Relaxed structures: LiCdPtSn

In LiCdPtSn, every Pt atom was replaced by Pd or Au. Each began in the structure of LiCdPtSn, and the atoms and the lattice relaxed within its symmetry.

LiCdPdSn (F-43m), relaxed in LDA (Quantum ESPRESSO):
{"group": "F-43m", "cell": {"a": 6.409}, "sites": [["Cd", "4b", 0, 0, 0.5], ["Li", "4c", 0.25, 0.25, 0.25], ["Pd", "4d", 0.25, 0.25, 0.75], ["Sn", "4a", 0, 0, 0]]}

LiCdAuSn (F-43m), unstable to distortion according to a learned potential, relaxed in LDA (Quantum ESPRESSO):
{"group": "F-43m", "cell": {"a": 6.602}, "sites": [["Au", "4d", 0.25, 0.25, 0.75], ["Cd", "4b", 0, 0, 0.5], ["Li", "4c", 0.25, 0.25, 0.25], ["Sn", "4a", 0, 0, 0]]}
